Relaxed structures: Mo3Ir

In Mo3Ir, one Mo atom in 24 was replaced by Hf, Au or Bi. All runs used one cell of 32 atoms, in which the atoms and the lattice relaxed.

Hf substituting for Mo in Mo3Ir (Pm-3n), 1 in 24, relaxed in r2SCAN:
{"group": "I-4m2", "cell": {"a": 9.959, "c": 9.977}, "sites": [["Hf", "2d", 0, 0.5, 0.75], ["Ir", "8i", 0, 0.2519, 0.8747], ["Ir", "8i", 0, 0.2538, 0.3742], ["Mo", "2a", 0, 0, 0], ["Mo", "2b", 0, 0, 0.5], ["Mo", "2c", 0, 0.5, 0.25], ["Mo", "4e", 0, 0, 0.2492], ["Mo", "4f", 0, 0.5, 0.0063], ["Mo", "16j", 0.1247, 0.2471, 0.1249], ["Mo", "16j", 0.1252, 0.2453, 0.6237]]}

Hf substituting for Mo in Mo3Ir (Pm-3n), 1 in 24, relaxed in PBEsol:
{"group": "I-4m2", "cell": {"a": 9.905, "c": 9.92}, "sites": [["Hf", "2d", 0, 0.5, 0.75], ["Ir", "8i", 0, 0.2506, 0.8747], ["Ir", "8i", 0, 0.2521, 0.3742], ["Mo", "2a", 0, 0, 0], ["Mo", "2b", 0, 0, 0.5], ["Mo", "2c", 0, 0.5, 0.25], ["Mo", "4e", 0, 0, 0.2492], ["Mo", "4f", 0, 0.5, 0.0059], ["Mo", "16j", 0.1248, 0.2485, 0.1247], ["Mo", "16j", 0.1251, 0.2462, 0.6238]]}

Au substituting for Mo in Mo3Ir (Pm-3n), 1 in 24, relaxed in r2SCAN:
{"group": "I-4m2", "cell": {"a": 9.937, "c": 9.974}, "sites": [["Au", "2d", 0, 0.5, 0.75], ["Ir", "8i", 0, 0.2369, 0.3745], ["Ir", "8i", 0, 0.2399, 0.8718], ["Mo", "2a", 0, 0, 0], ["Mo", "2b", 0, 0, 0.5], ["Mo", "2c", 0, 0.5, 0.25], ["Mo", "4e", 0, 0, 0.2491], ["Mo", "4f", 0, 0.5, 0.0113], ["Mo", "16j", 0.1248, 0.258, 0.6247], ["Mo", "16j", 0.1251, 0.2578, 0.1252]]}

Au substituting for Mo in Mo3Ir (Pm-3n), 1 in 24, relaxed in PBEsol:
{"group": "I-4m2", "cell": {"a": 9.88, "c": 9.924}, "sites": [["Au", "2d", 0, 0.5, 0.75], ["Ir", "8i", 0, 0.239, 0.3745], ["Ir", "8i", 0, 0.2418, 0.8722], ["Mo", "2a", 0, 0, 0], ["Mo", "2b", 0, 0, 0.5], ["Mo", "2c", 0, 0.5, 0.25], ["Mo", "4e", 0, 0, 0.249], ["Mo", "4f", 0, 0.5, 0.0107], ["Mo", "16j", 0.1248, 0.2566, 0.625], ["Mo", "16j", 0.1251, 0.2564, 0.1251]]}

Bi substituting for Mo in Mo3Ir (Pm-3n), 1 in 24, relaxed in r2SCAN:
{"group": "I-4m2", "cell": {"a": 9.977, "c": 10.016}, "sites": [["Bi", "2d", 0, 0.5, 0.75], ["Ir", "8i", 0, 0.2378, 0.874], ["Ir", "8i", 0, 0.2408, 0.3729], ["Mo", "2a", 0, 0, 0], ["Mo", "2b", 0, 0, 0.5], ["Mo", "2c", 0, 0.5, 0.25], ["Mo", "4e", 0, 0, 0.2497], ["Mo", "4f", 0, 0.5, 0.0127], ["Mo", "16j", 0.1245, 0.2572, 0.1231], ["Mo", "16j", 0.126, 0.2505, 0.6234]]}

Bi substituting for Mo in Mo3Ir (Pm-3n), 1 in 24, relaxed in PBEsol:
{"group": "I-4m2", "cell": {"a": 9.92, "c": 9.959}, "sites": [["Bi", "2d", 0, 0.5, 0.75], ["Ir", "8i", 0, 0.2407, 0.874], ["Ir", "8i", 0, 0.2451, 0.3735], ["Mo", "2a", 0, 0, 0], ["Mo", "2b", 0, 0, 0.5], ["Mo", "2c", 0, 0.5, 0.25], ["Mo", "4e", 0, 0, 0.2498], ["Mo", "4f", 0, 0.5, 0.0119], ["Mo", "16j", 0.1243, 0.2548, 0.123], ["Mo", "16j", 0.1263, 0.2479, 0.6238]]}
